Relaxed structures: CuGaS2

A uniaxial stress strained CuGaS2 along [110]. Positive strain is tensile. The atoms and the rest of the lattice relaxed, so that the only stress is the imposed one.

CuGaS2 (I-42d), -1% uniaxial strain along [110], relaxed in HSE06 (VASP):
{"group": "Fdd2", "cell": {"a": 7.507, "b": 7.573, "c": 10.572}, "sites": [["Cu", "8a", 0, 0, 0.0006], ["Ga", "8a", 0, 0, 0.5003], ["S", "16b", 0.0023, 0.2474, 0.6246]]}

CuGaS2 (I-42d), -1% uniaxial strain along [110], relaxed in PBEsol (GPAW):
{"group": "Fdd2", "cell": {"a": 7.434, "b": 7.509, "c": 10.617}, "sites": [["Cu", "8a", 0, 0, 0.0006], ["Ga", "8a", 0, 0, 0.5004], ["S", "16b", 0.0034, 0.2468, 0.1245]]}

CuGaS2 (I-42d), -1% uniaxial strain along [110], relaxed in r2SCAN (VASP):
{"group": "Fdd2", "cell": {"a": 7.449, "b": 7.522, "c": 10.574}, "sites": [["Cu", "8a", 0, 0, 0.0005], ["Ga", "8a", 0, 0, 0.5005], ["S", "16b", 0.0002, 0.2499, 0.1245]]}

CuGaS2 (I-42d), -2% uniaxial strain along [110], relaxed in HSE06 (VASP):
{"group": "Fdd2", "cell": {"a": 7.432, "b": 7.572, "c": 10.635}, "sites": [["Cu", "8a", 0, 0, 0.0013], ["Ga", "8a", 0, 0, 0.5005], ["S", "16b", 0.0019, 0.2474, 0.6241]]}

CuGaS2 (I-42d), -2% uniaxial strain along [110], relaxed in PBEsol (GPAW):
{"group": "Fdd2", "cell": {"a": 7.359, "b": 7.509, "c": 10.682}, "sites": [["Cu", "8a", 0, 0, 0.0013], ["Ga", "8a", 0, 0, 0.5008], ["S", "16b", 0.0037, 0.2467, 0.124]]}

CuGaS2 (I-42d), -2% uniaxial strain along [110], relaxed in r2SCAN (VASP):
{"group": "Fdd2", "cell": {"a": 7.373, "b": 7.521, "c": 10.635}, "sites": [["Cu", "8a", 0, 0, 0.0015], ["Ga", "8a", 0, 0, 0.5005], ["S", "16b", 0.0007, 0.25, 0.124]]}

CuGaS2 (I-42d), -3% uniaxial strain along [110], relaxed in HSE06 (VASP):
{"group": "Fdd2", "cell": {"a": 7.356, "b": 7.574, "c": 10.701}, "sites": [["Cu", "8a", 0, 0, 0.0021], ["Ga", "8a", 0, 0, 0.5008], ["S", "16b", 0.0014, 0.2474, 0.6236]]}

CuGaS2 (I-42d), -3% uniaxial strain along [110], relaxed in PBEsol (GPAW):
{"group": "Fdd2", "cell": {"a": 7.284, "b": 7.51, "c": 10.746}, "sites": [["Cu", "8a", 0, 0, 0.002], ["Ga", "8a", 0, 0, 0.5011], ["S", "16b", 0.0039, 0.2467, 0.1234]]}

CuGaS2 (I-42d), -3% uniaxial strain along [110], relaxed in r2SCAN (VASP):
{"group": "Fdd2", "cell": {"a": 7.298, "b": 7.52, "c": 10.699}, "sites": [["Cu", "8a", 0, 0, 0.0022], ["Ga", "8a", 0, 0, 0.5009], ["S", "16b", 0.001, 0.2499, 0.1235]]}

CuGaS2 (I-42d), -3% uniaxial strain along [110], other dimensions held, relaxed in HSE06 (VASP):
{"group": "Fdd2", "cell": {"a": 7.356, "b": 7.583, "c": 10.526}, "sites": [["Cu", "8a", 0, 0, 0.0022], ["Ga", "8a", 0, 0, 0.5009], ["S", "16b", 0.0013, 0.2476, 0.6234]]}

CuGaS2 (I-42d), -3% uniaxial strain along [110], other dimensions held, relaxed in PBEsol (GPAW):
{"group": "Fdd2", "cell": {"a": 7.284, "b": 7.509, "c": 10.551}, "sites": [["Cu", "8a", 0, 0, 0.0021], ["Ga", "8a", 0, 0, 0.5013], ["S", "16b", 0.004, 0.2465, 0.1233]]}

CuGaS2 (I-42d), -3% uniaxial strain along [110], other dimensions held, relaxed in r2SCAN (VASP):
{"group": "Fdd2", "cell": {"a": 7.298, "b": 7.524, "c": 10.509}, "sites": [["Cu", "8a", 0, 0, 0.0021], ["Ga", "8a", 0, 0, 0.5011], ["S", "16b", 0.001, 0.2497, 0.1234]]}
